Relaxed structures: Rh3CuAl2

In Rh3CuAl2, one Al atom in 8 was replaced by Si, Ga or Sn. All runs used one cell of 24 atoms, in which the atoms and the lattice relaxed.

Rh3CuAl2 (P4/mmm), relaxed in HSE06:
{"group": "P4/mmm", "cell": {"a": 2.96, "c": 8.894}, "sites": [["Al", "2h", 0.5, 0.5, 0.1725], ["Cu", "1d", 0.5, 0.5, 0.5], ["Rh", "1a", 0, 0, 0], ["Rh", "2g", 0, 0, 0.3262]]}

Rh3CuAl2 (P4/mmm), relaxed in HSE12s:
{"group": "P4/mmm", "cell": {"a": 2.948, "c": 8.906}, "sites": [["Al", "2h", 0.5, 0.5, 0.1721], ["Cu", "1d", 0.5, 0.5, 0.5], ["Rh", "1a", 0, 0, 0], ["Rh", "2g", 0, 0, 0.324]]}

Si substituting for Al in Rh3CuAl2 (P4/mmm), 1 in 8, relaxed in r2SCAN:
{"group": "I4mm", "cell": {"a": 5.918, "c": 17.761}, "sites": [["Al", "2a", 0, 0, 0.1624], ["Al", "2a", 0, 0, 0.6642], ["Al", "2a", 0, 0, 0.8373], ["Al", "4b", 0, 0.5, 0.1636], ["Al", "4b", 0, 0.5, 0.336], ["Cu", "2a", 0, 0, 0.5024], ["Cu", "2a", 0, 0, 0.998], ["Cu", "4b", 0, 0.5, 0.4998], ["Rh", "8c", 0.2446, 0.2446, 0.4134], ["Rh", "8c", 0.2466, 0.2466, 0.2511], ["Rh", "8c", 0.2495, 0.2495, 0.0854], ["Si", "2a", 0, 0, 0.3375]]}

Si substituting for Al in Rh3CuAl2 (P4/mmm), 1 in 8, relaxed in PBEsol:
{"group": "I4mm", "cell": {"a": 5.91, "c": 17.669}, "sites": [["Al", "2a", 0, 0, 0.1623], ["Al", "2a", 0, 0, 0.6639], ["Al", "2a", 0, 0, 0.8376], ["Al", "4b", 0, 0.5, 0.1634], ["Al", "4b", 0, 0.5, 0.3362], ["Cu", "2a", 0, 0, 0.5025], ["Cu", "2a", 0, 0, 0.9978], ["Cu", "4b", 0, 0.5, 0.4998], ["Rh", "8c", 0.2443, 0.2443, 0.4139], ["Rh", "8c", 0.2466, 0.2466, 0.2512], ["Rh", "8c", 0.2493, 0.2493, 0.0848], ["Si", "2a", 0, 0, 0.3374]]}

Si substituting for Al in Rh3CuAl2 (P4/mmm), 1 in 8, relaxed in HSE06:
{"group": "I4mm", "cell": {"a": 5.9, "c": 17.821}, "sites": [["Al", "2a", 0, 0, 0.1624], ["Al", "2a", 0, 0, 0.6646], ["Al", "2a", 0, 0, 0.837], ["Al", "4b", 0, 0.5, 0.1637], ["Al", "4b", 0, 0.5, 0.3357], ["Cu", "2a", 0, 0, 0.5022], ["Cu", "2a", 0, 0, 0.998], ["Cu", "4b", 0, 0.5, 0.4997], ["Rh", "8c", 0.2447, 0.2447, 0.4113], ["Rh", "8c", 0.2466, 0.2466, 0.2511], ["Rh", "8c", 0.2498, 0.2498, 0.0875], ["Si", "2a", 0, 0, 0.3378]]}

Si substituting for Al in Rh3CuAl2 (P4/mmm), 1 in 8, relaxed in HSE12s:
{"group": "I4mm", "cell": {"a": 5.879, "c": 17.823}, "sites": [["Al", "2a", 0, 0, 0.1648], ["Al", "2a", 0, 0, 0.3368], ["Al", "2a", 0, 0, 0.6626], ["Al", "4b", 0, 0.5, 0.1639], ["Al", "4b", 0, 0.5, 0.3355], ["Cu", "2a", 0, 0, 0.0021], ["Cu", "2a", 0, 0, 0.498], ["Cu", "4b", 0, 0.5, 0.4997], ["Rh", "8c", 0.2447, 0.2447, 0.9104], ["Rh", "8c", 0.2466, 0.2466, 0.7511], ["Rh", "8c", 0.2499, 0.2499, 0.5884], ["Si", "2a", 0, 0, 0.8377]]}

Ga substituting for Al in Rh3CuAl2 (P4/mmm), 1 in 8, relaxed in r2SCAN:
{"group": "I4mm", "cell": {"a": 5.94, "c": 17.755}, "sites": [["Al", "2a", 0, 0, 0.1629], ["Al", "2a", 0, 0, 0.664], ["Al", "2a", 0, 0, 0.8363], ["Al", "4b", 0, 0.5, 0.1636], ["Al", "4b", 0, 0.5, 0.3364], ["Cu", "2a", 0, 0, 0.5005], ["Cu", "2a", 0, 0, 0.9998], ["Cu", "4b", 0, 0.5, 0.0001], ["Ga", "2a", 0, 0, 0.3365], ["Rh", "8c", 0.2496, 0.2496, 0.9151], ["Rh", "8c", 0.2499, 0.2499, 0.585], ["Rh", "8c", 0.2499, 0.2499, 0.7499]]}

Ga substituting for Al in Rh3CuAl2 (P4/mmm), 1 in 8, relaxed in PBEsol:
{"group": "I4mm", "cell": {"a": 5.93, "c": 17.669}, "sites": [["Al", "2a", 0, 0, 0.1628], ["Al", "2a", 0, 0, 0.6638], ["Al", "2a", 0, 0, 0.8365], ["Al", "4b", 0, 0.5, 0.1634], ["Al", "4b", 0, 0.5, 0.3366], ["Cu", "2a", 0, 0, 0.5005], ["Cu", "2a", 0, 0, 0.9998], ["Cu", "4b", 0, 0.5, 0.0001], ["Ga", "2a", 0, 0, 0.3366], ["Rh", "8c", 0.2498, 0.2498, 0.9156], ["Rh", "8c", 0.2499, 0.2499, 0.5845], ["Rh", "8c", 0.25, 0.25, 0.7499]]}

Ga substituting for Al in Rh3CuAl2 (P4/mmm), 1 in 8, relaxed in HSE06:
{"group": "I4mm", "cell": {"a": 5.926, "c": 17.792}, "sites": [["Al", "2a", 0, 0, 0.1631], ["Al", "2a", 0, 0, 0.6641], ["Al", "2a", 0, 0, 0.8361], ["Al", "4b", 0, 0.5, 0.1637], ["Al", "4b", 0, 0.5, 0.3364], ["Cu", "2a", 0, 0, 0.5003], ["Cu", "2a", 0, 0, 0], ["Cu", "4b", 0, 0.5, 0.0001], ["Ga", "2a", 0, 0, 0.3364], ["Rh", "8c", 0.2492, 0.2492, 0.9133], ["Rh", "8c", 0.2497, 0.2497, 0.7498], ["Rh", "8c", 0.2498, 0.2498, 0.5868]]}

Ga substituting for Al in Rh3CuAl2 (P4/mmm), 1 in 8, relaxed in HSE12s:
{"group": "I4mm", "cell": {"a": 5.903, "c": 17.807}, "sites": [["Al", "2a", 0, 0, 0.1642], ["Al", "2a", 0, 0, 0.336], ["Al", "2a", 0, 0, 0.6633], ["Al", "4b", 0, 0.5, 0.1638], ["Al", "4b", 0, 0.5, 0.3362], ["Cu", "2a", 0, 0, 0.0002], ["Cu", "2a", 0, 0, 0.5], ["Cu", "4b", 0, 0.5, 0.0001], ["Ga", "2a", 0, 0, 0.8362], ["Rh", "8c", 0.249, 0.249, 0.4123], ["Rh", "8c", 0.2496, 0.2496, 0.2498], ["Rh", "8c", 0.2498, 0.2498, 0.0878]]}

Sn substituting for Al in Rh3CuAl2 (P4/mmm), 1 in 8, relaxed in r2SCAN:
{"group": "I4mm", "cell": {"a": 5.997, "c": 17.78}, "sites": [["Al", "2a", 0, 0, 0.162], ["Al", "2a", 0, 0, 0.3346], ["Al", "2a", 0, 0, 0.6605], ["Al", "4b", 0, 0.5, 0.1622], ["Al", "4b", 0, 0.5, 0.3372], ["Cu", "2a", 0, 0, 0.0002], ["Cu", "2a", 0, 0, 0.5033], ["Cu", "4b", 0, 0.5, 0.0007], ["Rh", "8c", 0.2421, 0.2421, 0.417], ["Rh", "8c", 0.2471, 0.2471, 0.2486], ["Rh", "8c", 0.2488, 0.2488, 0.0846], ["Sn", "2a", 0, 0, 0.838]]}

Sn substituting for Al in Rh3CuAl2 (P4/mmm), 1 in 8, relaxed in PBEsol:
{"group": "I4mm", "cell": {"a": 5.987, "c": 17.69}, "sites": [["Al", "2a", 0, 0, 0.1604], ["Al", "2a", 0, 0, 0.6619], ["Al", "2a", 0, 0, 0.8347], ["Al", "4b", 0, 0.5, 0.162], ["Al", "4b", 0, 0.5, 0.3374], ["Cu", "2a", 0, 0, 0.0035], ["Cu", "2a", 0, 0, 0.5], ["Cu", "4b", 0, 0.5, 0.0007], ["Rh", "8c", 0.2419, 0.2419, 0.9175], ["Rh", "8c", 0.2471, 0.2471, 0.7486], ["Rh", "8c", 0.2486, 0.2486, 0.5841], ["Sn", "2a", 0, 0, 0.3382]]}

Sn substituting for Al in Rh3CuAl2 (P4/mmm), 1 in 8, relaxed in HSE06:
{"group": "I4mm", "cell": {"a": 5.979, "c": 17.824}, "sites": [["Al", "2a", 0, 0, 0.1607], ["Al", "2a", 0, 0, 0.662], ["Al", "2a", 0, 0, 0.8346], ["Al", "4b", 0, 0.5, 0.1623], ["Al", "4b", 0, 0.5, 0.3374], ["Cu", "2a", 0, 0, 0.003], ["Cu", "2a", 0, 0, 0.5002], ["Cu", "4b", 0, 0.5, 0.0007], ["Rh", "8c", 0.2422, 0.2422, 0.9151], ["Rh", "8c", 0.247, 0.247, 0.7487], ["Rh", "8c", 0.2492, 0.2492, 0.5865], ["Sn", "2a", 0, 0, 0.3376]]}

Sn substituting for Al in Rh3CuAl2 (P4/mmm), 1 in 8, relaxed in HSE12s:
{"group": "I4mm", "cell": {"a": 5.958, "c": 17.827}, "sites": [["Al", "2a", 0, 0, 0.1609], ["Al", "2a", 0, 0, 0.6621], ["Al", "2a", 0, 0, 0.8345], ["Al", "4b", 0, 0.5, 0.1624], ["Al", "4b", 0, 0.5, 0.3373], ["Cu", "2a", 0, 0, 0.003], ["Cu", "2a", 0, 0, 0.5001], ["Cu", "4b", 0, 0.5, 0.0007], ["Rh", "8c", 0.2421, 0.2421, 0.9142], ["Rh", "8c", 0.247, 0.247, 0.7487], ["Rh", "8c", 0.2493, 0.2493, 0.5874], ["Sn", "2a", 0, 0, 0.3375]]}
